Relaxed structures: BaAg2SnS2Se2

In BaAg2SnS2Se2, every Ag atom was replaced by Na, K, Cu or Au. Each began in the structure of BaAg2SnS2Se2, and the atoms and the lattice relaxed within its symmetry.

BaAg2SnS2Se2 (C2), relaxed in PBEsol:
{"group": "C2", "cell": {"a": 10.674, "b": 7.24, "c": 6.917, "beta": 129.72}, "sites": [["Ag", "4c", 0.1811, 0.996, 0.164], ["Ba", "2a", 0, 0.4935, 0], ["S", "4c", 0.1739, 0.1996, 0.8771], ["Se", "4c", 0.1753, 0.8039, 0.4663], ["Sn", "2b", 0, 0.0147, 0.5]]}

BaNa2SnS2Se2 (C2), relaxed in r2SCAN:
{"group": "C2", "cell": {"a": 11.016, "b": 7.446, "c": 7.45, "beta": 131.95}, "sites": [["Ba", "2a", 0, 0.5008, 0], ["Na", "4c", 0.2496, 0.9998, 0.2633], ["S", "4c", 0.1708, 0.8066, 0.4821], ["Se", "4c", 0.1686, 0.194, 0.8669], ["Sn", "2b", 0, 0.991, 0.5]]}

BaK2SnS2Se2 (C2), unstable to distortion according to a learned potential, relaxed in r2SCAN:
{"group": "C2", "cell": {"a": 10.748, "b": 8.289, "c": 8.037, "beta": 130.11}, "sites": [["Ba", "2a", 0, 0.5314, 0], ["K", "4c", 0.0175, 0.999, 0.2617], ["S", "4c", 0.1571, 0.6656, 0.4577], ["Se", "4c", 0.187, 0.326, 0.8478], ["Sn", "2b", 0, 0.4947, 0.5]]}

BaAu2SnS2Se2 (C2), relaxed in r2SCAN:
{"group": "C2", "cell": {"a": 10.56, "b": 8.089, "c": 6.71, "beta": 127.8}, "sites": [["Au", "4c", 0.1776, 0.0058, 0.1619], ["Ba", "2a", 0, 0.4957, 0], ["S", "4c", 0.1741, 0.1733, 0.8773], ["Se", "4c", 0.1814, 0.8245, 0.4578], ["Sn", "2b", 0, 0.0045, 0.5]]}

BaAu2SnS2Se2 (C2), held on the lattice of BaAg2SnS2Se2, relaxed in PBEsol:
{"group": "C2", "cell": {"a": 10.675, "b": 7.24, "c": 6.917, "beta": 129.72}, "sites": [["Au", "4c", 0.1736, 0.01, 0.1561], ["Ba", "2a", 0, 0.4842, 0], ["S", "4c", 0.1801, 0.1883, 0.881], ["Se", "4c", 0.1784, 0.811, 0.451], ["Sn", "2b", 0, 0.0046, 0.5]]}

BaAu2SnS2Se2 (C2), held on the lattice of BaAg2SnS2Se2, relaxed in r2SCAN:
{"group": "C2", "cell": {"a": 10.854, "b": 7.393, "c": 7.005, "beta": 129.8}, "sites": [["Au", "4c", 0.1724, 0.0089, 0.1568], ["Ba", "2a", 0, 0.4871, 0], ["S", "4c", 0.1764, 0.1809, 0.8794], ["Se", "4c", 0.1756, 0.8181, 0.4501], ["Sn", "2b", 0, 0.0046, 0.5]]}
